Orthorhombic LaPdAg2 from first principles

LaPdAg2 was modelled from LaAuAg2 (Ama2) by replacing Au by Pd.

PBEsol: plane-wave DFT, gave the structure
HSE06: hybrid DFT, relaxed for itself
PET-OMat-S: machine-learned potential, relaxed for itself
r2SCAN: meta-GGA DFT, relaxed for itself

Computing times, on virtual CPUs of a shared AMD EPYC server
Method | k-points | One run
PBEsol | 6×8×8 | 71 s on 1 CPU
r2SCAN | 6×8×8 | 77 s on 1 CPU
HSE06 | 5×7×7 | 61 s on 8 CPUs
PET-OMat-S | n/a | under 1 s on 1 CPU
One run is the wall time to compute the 8-atom cell from scratch, at fixed geometry with those k-points, plus any analysis of its bands, orbitals and charges, which differs between methods.

HSE06 tends to make a metal's bands too wide and its moments too large, so a GGA is often nearer to measurement. The density of states is a broadened average over interpolated bands, and can be 20% or more from the value at the Fermi level itself.

The crystal is orthorhombic, Ama2 (No. 40), with a = 5.921 Å, b = 7.978 Å, c = 6.865 Å. Its sites are Ag 4a (0, 0, 0.308), 4b (3/4, 0.221, 0.004); La 4b (1/4, 0.201, 0.995); Pd 4a (0, 0, 0.709).

Property | Method and value
Formation energy (eV/atom) | PBEsol gives −0.358, HSE06 gives −0.447, PET-OMat-S gives −0.391, r2SCAN gives −0.383
Volume per atom (Å³) | PBEsol gives 20.26, HSE06 gives 21.39, PET-OMat-S gives 21.70, r2SCAN gives 21.13
Bulk modulus (GPa) | PBEsol gives 91, PET-OMat-S gives 71, r2SCAN gives 82
Density of states within 0.4 eV of E_F (states/eV per atom) | PBEsol gives 0.44, HSE06 gives 0.38, r2SCAN gives 0.43
Shear modulus (GPa) | PBEsol gives 21, PET-OMat-S gives 15, r2SCAN gives 17
Debye temperature from elasticity (K) | PBEsol gives 185, PET-OMat-S gives 159, r2SCAN gives 167

It has no band gap in PBEsol. It has none in HSE06 either.

At 0 K, PBEsol finds no imaginary vibration at the zone centre.